Relaxed structures: Ti2VMo2

In Ti2VMo2, every Ti atom was replaced by Zr, Hf or Ta. Each began in the structure of Ti2VMo2, and the atoms and the lattice relaxed within its symmetry.

Ti2VMo2 (R-3m), relaxed in optB88-vdW (VASP):
{"group": "R-3m", "cell": {"a": 4.417, "c": 13.659}, "sites": [["Mo", "6c", 0, 0, 0.4038], ["Ti", "6c", 0, 0, 0.2069], ["V", "3a", 0, 0, 0]]}

Ti2VMo2 (R-3m), relaxed in SCAN+rVV10 (VASP):
{"group": "R-3m", "cell": {"a": 4.405, "c": 13.606}, "sites": [["Mo", "6c", 0, 0, 0.4043], ["Ti", "6c", 0, 0, 0.2076], ["V", "3a", 0, 0, 0]]}

Ti2VMo2 (R-3m), relaxed in HISS (our DFT code):
{"group": "R-3m", "cell": {"a": 4.405, "c": 13.622}, "sites": [["Mo", "6c", 0, 0, 0.4056], ["Ti", "6c", 0, 0, 0.2093], ["V", "3a", 0, 0, 0]]}

Ti2VMo2 (R-3m), relaxed in BLYP (SIESTA):
{"group": "R-3m", "cell": {"a": 4.488, "c": 13.906}, "sites": [["Mo", "6c", 0, 0, 0.4043], ["Ti", "6c", 0, 0, 0.2077], ["V", "3a", 0, 0, 0]]}

Zr2VMo2 (R-3m), relaxed in PBEsol (our DFT code):
{"group": "R-3m", "cell": {"a": 4.57, "c": 14.053}, "sites": [["Mo", "6c", 0, 0, 0.4027], ["V", "3a", 0, 0, 0], ["Zr", "6c", 0, 0, 0.2087]]}

Zr2VMo2 (R-3m), relaxed in SCAN+rVV10 (VASP):
{"group": "R-3m", "cell": {"a": 4.601, "c": 14.13}, "sites": [["Mo", "6c", 0, 0, 0.4037], ["V", "3a", 0, 0, 0], ["Zr", "6c", 0, 0, 0.2094]]}

Zr2VMo2 (R-3m), relaxed in r2SCAN+SOC (our DFT code):
{"group": "R-3m", "cell": {"a": 4.637, "c": 14.101}, "sites": [["Mo", "6c", 0, 0, 0.4047], ["V", "3a", 0, 0, 0], ["Zr", "6c", 0, 0, 0.2099]]}

Zr2VMo2 (R-3m), relaxed in HSE06 (our DFT code):
{"group": "R-3m", "cell": {"a": 4.635, "c": 14.023}, "sites": [["Mo", "6c", 0, 0, 0.4066], ["V", "3a", 0, 0, 0], ["Zr", "6c", 0, 0, 0.2109]]}

Zr2VMo2 (R-3m), relaxed in HISS (our DFT code):
{"group": "R-3m", "cell": {"a": 4.725, "c": 13.664}, "sites": [["Mo", "6c", 0, 0, 0.4098], ["V", "3a", 0, 0, 0], ["Zr", "6c", 0, 0, 0.2081]]}

Zr2VMo2 (R-3m), relaxed in BLYP (SIESTA):
{"group": "R-3m", "cell": {"a": 4.707, "c": 14.417}, "sites": [["Mo", "6c", 0, 0, 0.4045], ["V", "3a", 0, 0, 0], ["Zr", "6c", 0, 0, 0.2102]]}

Hf2VMo2 (R-3m), relaxed in PBEsol (our DFT code):
{"group": "R-3m", "cell": {"a": 4.589, "c": 13.856}, "sites": [["Hf", "6c", 0, 0, 0.2091], ["Mo", "6c", 0, 0, 0.4052], ["V", "3a", 0, 0, 0]]}

Hf2VMo2 (R-3m), relaxed in SCAN+rVV10 (VASP):
{"group": "R-3m", "cell": {"a": 4.579, "c": 13.899}, "sites": [["Hf", "6c", 0, 0, 0.2089], ["Mo", "6c", 0, 0, 0.4049], ["V", "3a", 0, 0, 0]]}

Hf2VMo2 (R-3m), relaxed in r2SCAN+SOC (our DFT code):
{"group": "R-3m", "cell": {"a": 4.643, "c": 13.928}, "sites": [["Hf", "6c", 0, 0, 0.2101], ["Mo", "6c", 0, 0, 0.4072], ["V", "3a", 0, 0, 0]]}

Hf2VMo2 (R-3m), relaxed in HSE06 (our DFT code):
{"group": "R-3m", "cell": {"a": 4.644, "c": 13.955}, "sites": [["Hf", "6c", 0, 0, 0.2113], ["Mo", "6c", 0, 0, 0.4083], ["V", "3a", 0, 0, 0]]}

Hf2VMo2 (R-3m), relaxed in HISS (our DFT code):
{"group": "R-3m", "cell": {"a": 4.698, "c": 13.694}, "sites": [["Hf", "6c", 0, 0, 0.2085], ["Mo", "6c", 0, 0, 0.4098], ["V", "3a", 0, 0, 0]]}

Hf2VMo2 (R-3m), relaxed in BLYP (SIESTA):
{"group": "R-3m", "cell": {"a": 4.706, "c": 14.237}, "sites": [["Hf", "6c", 0, 0, 0.2103], ["Mo", "6c", 0, 0, 0.4064], ["V", "3a", 0, 0, 0]]}

Ta2VMo2 (R-3m), relaxed in PBEsol (our DFT code):
{"group": "R-3m", "cell": {"a": 4.439, "c": 13.806}, "sites": [["Mo", "6c", 0, 0, 0.4004], ["Ta", "6c", 0, 0, 0.2046], ["V", "3a", 0, 0, 0]]}

Ta2VMo2 (R-3m), relaxed in optB88-vdW (VASP):
{"group": "R-3m", "cell": {"a": 4.48, "c": 13.967}, "sites": [["Mo", "6c", 0, 0, 0.4003], ["Ta", "6c", 0, 0, 0.2047], ["V", "3a", 0, 0, 0]]}

Ta2VMo2 (R-3m), relaxed in SCAN+rVV10 (VASP):
{"group": "R-3m", "cell": {"a": 4.422, "c": 13.961}, "sites": [["Mo", "6c", 0, 0, 0.4003], ["Ta", "6c", 0, 0, 0.2047], ["V", "3a", 0, 0, 0]]}

Ta2VMo2 (R-3m), relaxed in r2SCAN+SOC (our DFT code):
{"group": "R-3m", "cell": {"a": 4.462, "c": 13.943}, "sites": [["Mo", "6c", 0, 0, 0.4009], ["Ta", "6c", 0, 0, 0.2051], ["V", "3a", 0, 0, 0]]}

Ta2VMo2 (R-3m), relaxed in HSE06 (our DFT code):
{"group": "R-3m", "cell": {"a": 4.416, "c": 14.118}, "sites": [["Mo", "6c", 0, 0, 0.4003], ["Ta", "6c", 0, 0, 0.2057], ["V", "3a", 0, 0, 0]]}

Ta2VMo2 (R-3m), relaxed in HISS (our DFT code):
{"group": "R-3m", "cell": {"a": 4.393, "c": 14.212}, "sites": [["Mo", "6c", 0, 0, 0.4001], ["Ta", "6c", 0, 0, 0.2059], ["V", "3a", 0, 0, 0]]}

Ta2VMo2 (R-3m), relaxed in BLYP (SIESTA):
{"group": "R-3m", "cell": {"a": 4.538, "c": 14.186}, "sites": [["Mo", "6c", 0, 0, 0.4005], ["Ta", "6c", 0, 0, 0.2051], ["V", "3a", 0, 0, 0]]}

Zr2VMo2 (R-3m), held on the lattice of Ti2VMo2, relaxed in r2SCAN (our DFT code):
{"group": "R-3m", "cell": {"a": 4.425, "c": 13.613}, "sites": [["Mo", "6c", 0, 0, 0.4005], ["V", "3a", 0, 0, 0], ["Zr", "6c", 0, 0, 0.2069]]}

Zr2VMo2 (R-3m), held on the lattice of Ti2VMo2, relaxed in PBEsol (our DFT code):
{"group": "R-3m", "cell": {"a": 4.38, "c": 13.514}, "sites": [["Mo", "6c", 0, 0, 0.3997], ["V", "3a", 0, 0, 0], ["Zr", "6c", 0, 0, 0.2059]]}

Zr2VMo2 (R-3m), held on the lattice of Ti2VMo2, relaxed in SCAN+rVV10 (VASP):
{"group": "R-3m", "cell": {"a": 4.405, "c": 13.608}, "sites": [["Mo", "6c", 0, 0, 0.4002], ["V", "3a", 0, 0, 0], ["Zr", "6c", 0, 0, 0.2065]]}

Zr2VMo2 (R-3m), held on the lattice of Ti2VMo2, relaxed in r2SCAN+SOC (our DFT code):
{"group": "R-3m", "cell": {"a": 4.425, "c": 13.612}, "sites": [["Mo", "6c", 0, 0, 0.4005], ["V", "3a", 0, 0, 0], ["Zr", "6c", 0, 0, 0.2068]]}

Zr2VMo2 (R-3m), held on the lattice of Ti2VMo2, relaxed in HSE06 (our DFT code):
{"group": "R-3m", "cell": {"a": 4.408, "c": 13.636}, "sites": [["Mo", "6c", 0, 0, 0.4003], ["V", "3a", 0, 0, 0], ["Zr", "6c", 0, 0, 0.2076]]}

Zr2VMo2 (R-3m), held on the lattice of Ti2VMo2, relaxed in HISS (our DFT code):
{"group": "R-3m", "cell": {"a": 4.405, "c": 13.627}, "sites": [["Mo", "6c", 0, 0, 0.4004], ["V", "3a", 0, 0, 0], ["Zr", "6c", 0, 0, 0.2078]]}

Zr2VMo2 (R-3m), held on the lattice of Ti2VMo2, relaxed in BLYP (SIESTA):
{"group": "R-3m", "cell": {"a": 4.489, "c": 13.903}, "sites": [["Mo", "6c", 0, 0, 0.4005], ["V", "3a", 0, 0, 0], ["Zr", "6c", 0, 0, 0.2069]]}
